Crystal record: Na2Ga2OSe3 (C2)

Na2Ga2OSe3 was derived from Na2Ga2SSe3 (C2) by replacing S by O.

Method
Structure relaxed by HSE06 in our DFT code. Also run on that structure: mTASK (VASP). Relaxed separately: r2SCAN (our DFT code) and the machine-learned potential SevenNet-0.

Computing times, on virtual CPUs of a shared AMD EPYC server
Method | k-points | One run
HSE06 (our DFT code) | 5×5×5 | 84 s on 4 CPUs
r2SCAN (our DFT code) | 5×5×5 | 73 s on 1 CPU
mTASK (VASP) | 5×5×5 | not given
HISS (our DFT code) | 3×3×3 | 75 s on 1 CPU
SevenNet-0 | n/a | under 1 s on 1 CPU
One run is the wall time to compute the 8-atom cell from scratch, at fixed geometry with those k-points, plus any analysis of its bands, orbitals and charges, which differs between methods. Semilocal runs correct the energies, forces and stresses of HISS (our DFT code) for a coarse k-mesh, and a single run's time leaves them out.

mTASK is a more strongly nonlocal form of the meta-GGA TASK, made for the gaps of low-dimensional materials.

Structure
data_Na2Ga2OSe3
_symmetry_space_group_name_H-M 'C2'
_symmetry_Int_Tables_number 5
_cell_length_a 10.573
_cell_length_b 6.37
_cell_length_c 6.125
_cell_angle_alpha 90
_cell_angle_beta 118.89
_cell_angle_gamma 90
loop_
_atom_site_label
_atom_site_fract_x
_atom_site_fract_y
_atom_site_fract_z
Na1 0.4044 0.4582 0.1953
O1 0 0.6824 0.5
Ga1 0.1108 0.5397 0.3868
Se1 0 0.3413 0
Se2 0.2508 0.288 0.7051

Ga has 1 O at 1.86 and 3 Se at 2.40 to 2.43 Å.

Stability
At 0 K, HSE06 finds no imaginary vibration at the zone centre, though SevenNet-0 finds it unstable, with imaginary vibration in a supercell of 64 atoms (down to 30i cm⁻¹).

Properties
Property | Method and value
Band gap (eV) | HSE06 gives 2.70, r2SCAN gives 2.28, mTASK gives 3.71
Formation energy (eV/atom) | HSE06 gives −1.190, r2SCAN gives −1.244, SevenNet-0 gives −1.103
Volume per atom (Å³) | HSE06 gives 22.58, r2SCAN gives 22.29, SevenNet-0 gives 23.22
Bulk modulus (GPa) | SevenNet-0 gives 32
Harmonic-mean electron mass (m_e) | r2SCAN gives 0.255, mTASK gives 0.485
Harmonic-mean hole mass (m_e) | r2SCAN gives 1.33, mTASK gives 1.37
Shear modulus (GPa) | SevenNet-0 gives 12

In HSE06 the gap is indirect.